Relaxed structures: BiSb

In BiSb, every Bi atom was replaced by Ge, As or Sn. Each began in the structure of BiSb, and the atoms and the lattice relaxed within its symmetry.

BiSb (Pm-3m), unstable to distortion according to a learned potential, relaxed in r2SCAN (VASP):
{"group": "Pm-3m", "cell": {"a": 3.883}, "sites": [["Bi", "1a", 0, 0, 0], ["Sb", "1b", 0.5, 0.5, 0.5]]}

BiSb (Pm-3m), unstable to distortion according to a learned potential, relaxed in PBE (GPAW):
{"group": "Pm-3m", "cell": {"a": 3.891}, "sites": [["Bi", "1a", 0, 0, 0], ["Sb", "1b", 0.5, 0.5, 0.5]]}

GeSb (Pm-3m), unstable to distortion according to a learned potential, relaxed in r2SCAN (VASP):
{"group": "Pm-3m", "cell": {"a": 3.565}, "sites": [["Ge", "1a", 0, 0, 0], ["Sb", "1b", 0.5, 0.5, 0.5]]}

GeSb (Pm-3m), unstable to distortion according to a learned potential, relaxed in PBEsol (Quantum ESPRESSO):
{"group": "Pm-3m", "cell": {"a": 3.532}, "sites": [["Ge", "1a", 0, 0, 0], ["Sb", "1b", 0.5, 0.5, 0.5]]}

GeSb (Pm-3m), unstable to distortion according to a learned potential, relaxed in PBE (GPAW):
{"group": "Pm-3m", "cell": {"a": 3.581}, "sites": [["Ge", "1a", 0, 0, 0], ["Sb", "1b", 0.5, 0.5, 0.5]]}

SbAs (Pm-3m), unstable to distortion according to a learned potential, relaxed in r2SCAN (VASP):
{"group": "Pm-3m", "cell": {"a": 3.569}, "sites": [["As", "1a", 0, 0, 0], ["Sb", "1b", 0.5, 0.5, 0.5]]}

SbAs (Pm-3m), unstable to distortion according to a learned potential, relaxed in PBEsol (Quantum ESPRESSO):
{"group": "Pm-3m", "cell": {"a": 3.532}, "sites": [["As", "1a", 0, 0, 0], ["Sb", "1b", 0.5, 0.5, 0.5]]}

SbAs (Pm-3m), unstable to distortion according to a learned potential, relaxed in PBE (GPAW):
{"group": "Pm-3m", "cell": {"a": 3.582}, "sites": [["As", "1a", 0, 0, 0], ["Sb", "1b", 0.5, 0.5, 0.5]]}

SnSb (Pm-3m), unstable to distortion according to a learned potential, relaxed in r2SCAN (VASP):
{"group": "Pm-3m", "cell": {"a": 3.777}, "sites": [["Sb", "1b", 0.5, 0.5, 0.5], ["Sn", "1a", 0, 0, 0]]}

SnSb (Pm-3m), unstable to distortion according to a learned potential, relaxed in PBEsol (Quantum ESPRESSO):
{"group": "Pm-3m", "cell": {"a": 3.734}, "sites": [["Sb", "1b", 0.5, 0.5, 0.5], ["Sn", "1a", 0, 0, 0]]}

SnSb (Pm-3m), unstable to distortion according to a learned potential, relaxed in PBE (GPAW):
{"group": "Pm-3m", "cell": {"a": 3.789}, "sites": [["Sb", "1b", 0.5, 0.5, 0.5], ["Sn", "1a", 0, 0, 0]]}

SnSb (Pm-3m), held on the lattice of BiSb, relaxed in r2SCAN (VASP):
{"group": "Pm-3m", "cell": {"a": 3.883}, "sites": [["Sb", "1b", 0.5, 0.5, 0.5], ["Sn", "1a", 0, 0, 0]]}

SnSb (Pm-3m), held on the lattice of BiSb, relaxed in PBEsol (Quantum ESPRESSO):
{"group": "Pm-3m", "cell": {"a": 3.836}, "sites": [["Sb", "1b", 0.5, 0.5, 0.5], ["Sn", "1a", 0, 0, 0]]}

SnSb (Pm-3m), held on the lattice of BiSb, relaxed in PBE (GPAW):
{"group": "Pm-3m", "cell": {"a": 3.891}, "sites": [["Sb", "1b", 0.5, 0.5, 0.5], ["Sn", "1a", 0, 0, 0]]}
